Relaxed structures: Ag2O3

Biaxial strain was applied to Ag2O3 in the (100) plane. Positive strain is tensile. The atoms and the rest of the lattice relaxed, so that the only stress is the imposed one.

Ag2O3 (Fdd2), relaxed in r2SCAN0 (our DFT code):
{"group": "Fdd2", "cell": {"a": 10.397, "b": 12.732, "c": 3.703}, "sites": [["Ag", "16b", 0.1173, 0.2039, 0.9972], ["O", "8a", 0, 0, 0.0734], ["O", "16b", 0.0191, 0.3319, 0.1265]]}

Ag2O3 (Fdd2), relaxed in optB88-vdW (CP2K) (doubtful: it relaxed to a cell whose proportions differ from the given one's by over 8%):
{"group": "Fdd2", "cell": {"a": 10.679, "b": 13.186, "c": 3.628}, "sites": [["Ag", "16b", 0.118, 0.2026, 0.0012], ["O", "8a", 0, 0, 0.1045], ["O", "16b", 0.0165, 0.3324, 0.107]]}

Ag2O3 (Fdd2), -1% biaxial strain in the (100) plane, relaxed in HSE06 (our DFT code):
{"group": "Fdd2", "cell": {"a": 10.499, "b": 12.614, "c": 3.78}, "sites": [["Ag", "16b", 0.1172, 0.2038, 0.998], ["O", "8a", 0, 0, 0.0679], ["O", "16b", 0.0178, 0.332, 0.1284]]}

Ag2O3 (Fdd2), -1% biaxial strain in the (100) plane, relaxed in r2SCAN0 (our DFT code):
{"group": "Fdd2", "cell": {"a": 10.469, "b": 12.602, "c": 3.666}, "sites": [["Ag", "16b", 0.1177, 0.2962, 0.5027], ["O", "8a", 0, 0, 0.9243], ["O", "16b", 0.0187, 0.168, 0.3747]]}

Ag2O3 (Fdd2), -1% biaxial strain in the (100) plane, relaxed in optB88-vdW (CP2K) (doubtful: it relaxed to a cell whose proportions differ from the given one's by over 8%):
{"group": "Fdd2", "cell": {"a": 10.767, "b": 13.052, "c": 3.594}, "sites": [["Ag", "16b", 0.1184, 0.2026, 0.0013], ["O", "8a", 0, 0, 0.1061], ["O", "16b", 0.016, 0.3326, 0.106]]}

Ag2O3 (Fdd2), -2% biaxial strain in the (100) plane, relaxed in HSE06 (our DFT code):
{"group": "Fdd2", "cell": {"a": 10.566, "b": 12.487, "c": 3.742}, "sites": [["Ag", "16b", 0.1175, 0.2963, 0.5018], ["O", "8a", 0, 0, 0.9294], ["O", "16b", 0.0173, 0.1679, 0.373]]}

Ag2O3 (Fdd2), -2% biaxial strain in the (100) plane, relaxed in r2SCAN0 (our DFT code):
{"group": "Fdd2", "cell": {"a": 10.542, "b": 12.475, "c": 3.629}, "sites": [["Ag", "16b", 0.118, 0.2962, 0.5026], ["O", "8a", 0, 0, 0.922], ["O", "16b", 0.0182, 0.1679, 0.376]]}

Ag2O3 (Fdd2), -2% biaxial strain in the (100) plane, relaxed in optB88-vdW (CP2K) (doubtful: it relaxed to a cell whose proportions differ from the given one's by over 8%):
{"group": "Fdd2", "cell": {"a": 10.86, "b": 12.92, "c": 3.557}, "sites": [["Ag", "16b", 0.1186, 0.2975, 0.4985], ["O", "8a", 0, 0, 0.8921], ["O", "16b", 0.0157, 0.1673, 0.3951]]}

Ag2O3 (Fdd2), -3% biaxial strain in the (100) plane, relaxed in HSE06 (our DFT code):
{"group": "Fdd2", "cell": {"a": 10.636, "b": 12.36, "c": 3.704}, "sites": [["Ag", "16b", 0.1179, 0.2963, 0.5017], ["O", "8a", 0, 0, 0.9268], ["O", "16b", 0.0168, 0.1677, 0.3745]]}

Ag2O3 (Fdd2), -3% biaxial strain in the (100) plane, relaxed in PBEsol (our DFT code):
{"group": "Fdd2", "cell": {"a": 10.684, "b": 12.435, "c": 3.591}, "sites": [["Ag", "16b", 0.1184, 0.2032, 0], ["O", "8a", 0, 0, 0.0929], ["O", "16b", 0.0151, 0.3328, 0.114]]}

Ag2O3 (Fdd2), -3% biaxial strain in the (100) plane, relaxed in r2SCAN (our DFT code):
{"group": "Fdd2", "cell": {"a": 10.74, "b": 12.514, "c": 3.585}, "sites": [["Ag", "16b", 0.1186, 0.2034, 0.9993], ["O", "8a", 0, 0, 0.0919], ["O", "16b", 0.0161, 0.3327, 0.1152]]}

Ag2O3 (Fdd2), -3% biaxial strain in the (100) plane, relaxed in r2SCAN0 (our DFT code):
{"group": "Fdd2", "cell": {"a": 10.617, "b": 12.348, "c": 3.592}, "sites": [["Ag", "16b", 0.1183, 0.2962, 0.5026], ["O", "8a", 0, 0, 0.9198], ["O", "16b", 0.0178, 0.1677, 0.3772]]}

Ag2O3 (Fdd2), -3% biaxial strain in the (100) plane, relaxed in optB88-vdW (CP2K) (doubtful: it relaxed to a cell whose proportions differ from the given one's by over 8%):
{"group": "Fdd2", "cell": {"a": 10.955, "b": 12.788, "c": 3.521}, "sites": [["Ag", "16b", 0.1189, 0.2976, 0.4983], ["O", "8a", 0, 0, 0.8898], ["O", "16b", 0.0154, 0.1672, 0.3964]]}

Ag2O3 (Fdd2), -3% biaxial strain in the (100) plane, other dimensions held, relaxed in HSE06 (our DFT code):
{"group": "Fdd2", "cell": {"a": 10.434, "b": 12.36, "c": 3.704}, "sites": [["Ag", "16b", 0.118, 0.2962, 0.5016], ["O", "8a", 0, 0, 0.9201], ["O", "16b", 0.0154, 0.1674, 0.378]]}

Ag2O3 (Fdd2), -3% biaxial strain in the (100) plane, other dimensions held, relaxed in PBEsol (our DFT code):
{"group": "Fdd2", "cell": {"a": 10.436, "b": 12.435, "c": 3.591}, "sites": [["Ag", "16b", 0.1187, 0.2033, 0], ["O", "8a", 0, 0, 0.1017], ["O", "16b", 0.0136, 0.333, 0.1095]]}

Ag2O3 (Fdd2), -3% biaxial strain in the (100) plane, other dimensions held, relaxed in r2SCAN (our DFT code):
{"group": "Fdd2", "cell": {"a": 10.494, "b": 12.514, "c": 3.585}, "sites": [["Ag", "16b", 0.1187, 0.2034, 0.9994], ["O", "8a", 0, 0, 0.1003], ["O", "16b", 0.0146, 0.3329, 0.1108]]}

Ag2O3 (Fdd2), -3% biaxial strain in the (100) plane, other dimensions held, relaxed in r2SCAN0 (our DFT code):
{"group": "Fdd2", "cell": {"a": 10.397, "b": 12.348, "c": 3.592}, "sites": [["Ag", "16b", 0.1184, 0.2962, 0.5022], ["O", "8a", 0, 0, 0.9123], ["O", "16b", 0.0163, 0.1674, 0.3812]]}

Ag2O3 (Fdd2), -3% biaxial strain in the (100) plane, other dimensions held, relaxed in optB88-vdW (CP2K) (doubtful: it relaxed to a cell whose proportions differ from the given one's by over 8%):
{"group": "Fdd2", "cell": {"a": 10.675, "b": 12.788, "c": 3.521}, "sites": [["Ag", "16b", 0.1192, 0.2975, 0.498], ["O", "8a", 0, 0, 0.8811], ["O", "16b", 0.0138, 0.1669, 0.401]]}
